Relaxed structures: TaNb2N3

Hydrostatic pressure was applied to TaNb2N3. The atoms and the lattice relaxed at each pressure.

TaNb2N3 (C2/m), unstable to distortion according to a learned potential, relaxed in r2SCAN (VASP):
{"group": "C2/m", "cell": {"a": 13.73, "b": 3.094, "c": 6.223, "beta": 101.07}, "sites": [["N", "2a", 0, 0, 0], ["N", "2c", 0, 0, 0.5], ["N", "4i", 0.1604, 0.5, 0.8227], ["N", "4i", 0.1823, 0.5, 0.3469], ["Nb", "4i", 0.0141, 0.5, 0.2482], ["Nb", "4i", 0.1633, 0, 0.0929], ["Ta", "4i", 0.1549, 0, 0.5691]]}

TaNb2N3 (C2/m), unstable to distortion according to a learned potential, relaxed in PBEsol (Quantum ESPRESSO):
{"group": "C2/m", "cell": {"a": 13.524, "b": 3.077, "c": 6.192, "beta": 101.77}, "sites": [["N", "2a", 0, 0, 0], ["N", "2c", 0, 0, 0.5], ["N", "4i", 0.1602, 0.5, 0.8223], ["N", "4i", 0.178, 0.5, 0.3412], ["Nb", "4i", 0.0097, 0.5, 0.2499], ["Nb", "4i", 0.1681, 0, 0.0837], ["Ta", "4i", 0.1585, 0, 0.5743]]}

TaNb2N3 (C2/m), at 5 GPa, relaxed in r2SCAN (VASP):
{"group": "C2/m", "cell": {"a": 13.636, "b": 3.079, "c": 6.194, "beta": 101.03}, "sites": [["N", "2a", 0, 0, 0], ["N", "2c", 0, 0, 0.5], ["N", "4i", 0.1601, 0.5, 0.8226], ["N", "4i", 0.182, 0.5, 0.346], ["Nb", "4i", 0.0137, 0.5, 0.2485], ["Nb", "4i", 0.1644, 0, 0.0912], ["Ta", "4i", 0.1554, 0, 0.5696]]}

TaNb2N3 (C2/m), at 5 GPa, relaxed in PBEsol (Quantum ESPRESSO):
{"group": "C2/m", "cell": {"a": 13.454, "b": 3.063, "c": 6.163, "beta": 101.89}, "sites": [["N", "2a", 0, 0, 0], ["N", "2c", 0, 0, 0.5], ["N", "4i", 0.1601, 0.5, 0.8229], ["N", "4i", 0.1776, 0.5, 0.3407], ["Nb", "4i", 0.0094, 0.5, 0.2504], ["Nb", "4i", 0.1683, 0, 0.0831], ["Ta", "4i", 0.1592, 0, 0.5754]]}

TaNb2N3 (C2/m), at 10 GPa, relaxed in r2SCAN (VASP):
{"group": "C2/m", "cell": {"a": 13.552, "b": 3.064, "c": 6.169, "beta": 100.99}, "sites": [["N", "2a", 0, 0, 0], ["N", "2c", 0, 0, 0.5], ["N", "4i", 0.1598, 0.5, 0.8224], ["N", "4i", 0.1817, 0.5, 0.3454], ["Nb", "4i", 0.0134, 0.5, 0.2485], ["Nb", "4i", 0.1653, 0, 0.0897], ["Ta", "4i", 0.1558, 0, 0.5705]]}

TaNb2N3 (C2/m), at 10 GPa, relaxed in PBEsol (Quantum ESPRESSO):
{"group": "C2/m", "cell": {"a": 13.386, "b": 3.049, "c": 6.138, "beta": 101.89}, "sites": [["N", "2a", 0, 0, 0], ["N", "2c", 0, 0, 0.5], ["N", "4i", 0.1601, 0.5, 0.8232], ["N", "4i", 0.1773, 0.5, 0.3406], ["Nb", "4i", 0.0092, 0.5, 0.2506], ["Nb", "4i", 0.1685, 0, 0.0829], ["Ta", "4i", 0.1594, 0, 0.576]]}

TaNb2N3 (C2/m), at 15 GPa, relaxed in r2SCAN (VASP):
{"group": "C2/m", "cell": {"a": 13.473, "b": 3.049, "c": 6.146, "beta": 100.94}, "sites": [["N", "2a", 0, 0, 0], ["N", "2c", 0, 0, 0.5], ["N", "4i", 0.1593, 0.5, 0.8219], ["N", "4i", 0.1815, 0.5, 0.3445], ["Nb", "4i", 0.0131, 0.5, 0.2486], ["Nb", "4i", 0.1664, 0, 0.0881], ["Ta", "4i", 0.1562, 0, 0.5711]]}

TaNb2N3 (C2/m), at 15 GPa, relaxed in PBEsol (Quantum ESPRESSO):
{"group": "C2/m", "cell": {"a": 13.328, "b": 3.037, "c": 6.112, "beta": 101.96}, "sites": [["N", "2a", 0, 0, 0], ["N", "2c", 0, 0, 0.5], ["N", "4i", 0.1603, 0.5, 0.8238], ["N", "4i", 0.1769, 0.5, 0.3402], ["Nb", "4i", 0.0089, 0.5, 0.2508], ["Nb", "4i", 0.1685, 0, 0.0829], ["Ta", "4i", 0.1597, 0, 0.5765]]}
